Relaxed structures: Cu3Sn2Sb

In Cu3Sn2Sb, every Cu atom was replaced by Co, Ni or Ag. Each began in the structure of Cu3Sn2Sb, and the atoms and the lattice relaxed within its symmetry.

Co3Sn2Sb (P4/mmm), spin-polarized, relaxed in PBEsol (VASP):
{"group": "P4/mmm", "cell": {"a": 3.114, "c": 9.35}, "sites": [["Co", "1c", 0.5, 0.5, 0], ["Co", "2h", 0.5, 0.5, 0.3283], ["Sb", "1b", 0, 0, 0.5], ["Sn", "2g", 0, 0, 0.1654]]}

Ni3Sn2Sb (P4/mmm), unstable to distortion according to a learned potential, relaxed in PBEsol (VASP):
{"group": "P4/mmm", "cell": {"a": 3.168, "c": 9.602}, "sites": [["Ni", "1c", 0.5, 0.5, 0], ["Ni", "2h", 0.5, 0.5, 0.313], ["Sb", "1b", 0, 0, 0.5], ["Sn", "2g", 0, 0, 0.1622]]}

Ag3Sn2Sb (P4/mmm), unstable to distortion according to a learned potential, relaxed in PBEsol (VASP):
{"group": "P4/mmm", "cell": {"a": 3.174, "c": 12.626}, "sites": [["Ag", "1c", 0.5, 0.5, 0], ["Ag", "2h", 0.5, 0.5, 0.3305], ["Sb", "1b", 0, 0, 0.5], ["Sn", "2g", 0, 0, 0.1648]]}

Ag3Sn2Sb (P4/mmm), unstable to distortion according to a learned potential, relaxed in vdW-DF2 (VASP):
{"group": "P4/mmm", "cell": {"a": 3.424, "c": 13.228}, "sites": [["Ag", "1c", 0.5, 0.5, 0], ["Ag", "2h", 0.5, 0.5, 0.3305], ["Sb", "1b", 0, 0, 0.5], ["Sn", "2g", 0, 0, 0.1651]]}

Ag3Sn2Sb (P4/mmm), held on the lattice of Cu3Sn2Sb, relaxed in r2SCAN (VASP):
{"group": "P4/mmm", "cell": {"a": 3.143, "c": 11.314}, "sites": [["Ag", "1c", 0.5, 0.5, 0], ["Ag", "2h", 0.5, 0.5, 0.3305], ["Sb", "1b", 0, 0, 0.5], ["Sn", "2g", 0, 0, 0.1648]]}

Ag3Sn2Sb (P4/mmm), held on the lattice of Cu3Sn2Sb, relaxed in PBEsol (VASP):
{"group": "P4/mmm", "cell": {"a": 3.135, "c": 11.112}, "sites": [["Ag", "1c", 0.5, 0.5, 0], ["Ag", "2h", 0.5, 0.5, 0.3309], ["Sb", "1b", 0, 0, 0.5], ["Sn", "2g", 0, 0, 0.1651]]}
